Relaxed structures: C

The crystal structure of C was changed from R-3 to diamond, Ia-3 or P43212. The composition was held, and the atoms and the lattice relaxed within each structure's symmetry.

C (R-3), relaxed in PBE+D3 (ABINIT):
{"group": "R-3", "cell": {"a": 6.344, "c": 3.862}, "sites": [["C", "6c", 0, 0, 0.3007], ["C", "18f", 0.0396, 0.2697, 0.27]]}

C (Fd-3m), relaxed in PBE+D3 (ABINIT):
{"group": "Fd-3m", "origin": 2, "cell": {"a": 3.565}, "sites": [["C", "8b", 0.125, 0.125, 0.625]]}

C (Ia-3), relaxed in PBE+D3 (ABINIT):
{"group": "Ia-3", "cell": {"a": 4.466}, "sites": [["C", "16c", 0.156, 0.156, 0.156]]}

C (P43212), relaxed in PBEsol (VASP):
{"group": "P4_32_12", "cell": {"a": 3.785, "c": 4.652}, "sites": [["C", "4a", 0.0757, 0.0757, 0], ["C", "8b", 0.1207, 0.6666, 0.9674]]}

C (P43212), relaxed in PBE+D3 (ABINIT):
{"group": "P4_32_12", "cell": {"a": 3.795, "c": 4.669}, "sites": [["C", "4a", 0.0757, 0.0757, 0], ["C", "8b", 0.1208, 0.6667, 0.9667]]}
